Relaxed structures: La4CuIn3

In La4CuIn3, every La atom was replaced by Ce, Nd or Lu. Each began in the structure of La4CuIn3, and the atoms and the lattice relaxed within its symmetry.

La4CuIn3 (P4/mmm), unstable to distortion according to a learned potential, relaxed in PBEsol (VASP):
{"group": "P4/mmm", "cell": {"a": 3.632, "c": 16.74}, "sites": [["Cu", "1c", 0.5, 0.5, 0], ["In", "1d", 0.5, 0.5, 0.5], ["In", "2h", 0.5, 0.5, 0.2349], ["La", "2g", 0, 0, 0.1042], ["La", "2g", 0, 0, 0.3677]]}

Ce4CuIn3 (P4/mmm), unstable to distortion according to a learned potential, relaxed in PBEsol (VASP):
{"group": "P4/mmm", "cell": {"a": 3.159, "c": 18.68}, "sites": [["Ce", "2g", 0, 0, 0.1056], ["Ce", "2g", 0, 0, 0.3691], ["Cu", "1c", 0.5, 0.5, 0], ["In", "1d", 0.5, 0.5, 0.5], ["In", "2h", 0.5, 0.5, 0.2375]]}

Lu4CuIn3 (P4/mmm), relaxed in PBEsol (VASP):
{"group": "P4/mmm", "cell": {"a": 3.382, "c": 15.834}, "sites": [["Cu", "1c", 0.5, 0.5, 0], ["In", "1d", 0.5, 0.5, 0.5], ["In", "2h", 0.5, 0.5, 0.2352], ["Lu", "2g", 0, 0, 0.1024], ["Lu", "2g", 0, 0, 0.3669]]}
